Monoclinic Mg4ZrSnO8 from first principles

Mg4ZrSnO8 was derived from Cd4HfSnO8 (P2/m; itself made from Cd2SnO4 by substitution) by replacing Cd by Mg, then replacing Hf by Zr.

How was it computed?
VASP relaxed the cell in PBEsol, with PBE PAW potentials (O, Mg, Zr_sv, Sn_d), a 520 eV cutoff, Gaussian smearing of 0.02 eV. That geometry also served for the hybrid HSE06 (VASP). A copy was also relaxed with the machine-learned potential MACE-MPA-0+D3(BJ) and r2SCAN (VASP).

Computing times, on virtual CPUs of a shared Intel Xeon server
Method | k-points | One run
PBEsol (VASP) | 5×8×3 | 3.1 min on 1 CPU
r2SCAN (VASP) | 5×8×3 | 4.1 min on 2 CPUs
HSE06 (VASP) | 3×5×2 | 8.3 min on 8 CPUs
MACE-MPA-0+D3(BJ) | n/a | under 1 s on 1 CPU
One run is the wall time to compute the 14-atom cell from scratch, at fixed geometry with those k-points, plus any analysis of its bands, orbitals and charges, which differs between methods.

Where are the atoms?
The crystal is monoclinic, P2/m (No. 10), with a = 5.161 Å, b = 3.092 Å, c = 9.893 Å, β = 90.5°. Its sites are O 2m (0.223, 0, 0.175), 2m (0.278, 0, 0.678), 2n (0.289, 1/2, 0.411), 2n (0.791, 1/2, 0.088); Mg 2n (0.018, 1/2, 0.715), 2n (0.482, 1/2, 0.210); Sn 1a (0, 0, 0); Zr 1g (1/2, 0, 1/2). Mg has 6 O at 2.01 to 2.27 Å; Zr has 6 O at 2.08 to 2.11 Å; Sn has 6 O at 2.07 to 2.08 Å.

What does the calculation predict?
Property | PBEsol | HSE06 | MACE-MPA-0+D3(BJ) | r2SCAN
Band gap (eV) | 3.49 | 5.22 | n/a | 4.28
Formation energy (eV/atom) | −2.690 | n/a | −2.795 | −2.880
Volume per atom (Å³) | 11.28 | n/a | 11.49 | 11.25
Mean static permittivity | 14.0 | n/a | n/a | n/a
Bulk modulus (GPa) | 141 | n/a | 142 | n/a
Harmonic-mean electron mass (m_e) | 0.411 | n/a | n/a | 0.479

In PBEsol the gap is nearly direct; the valence edge is mainly O p.

What is known of its stability?
At 0 K, PBEsol finds no imaginary vibration at the zone centre.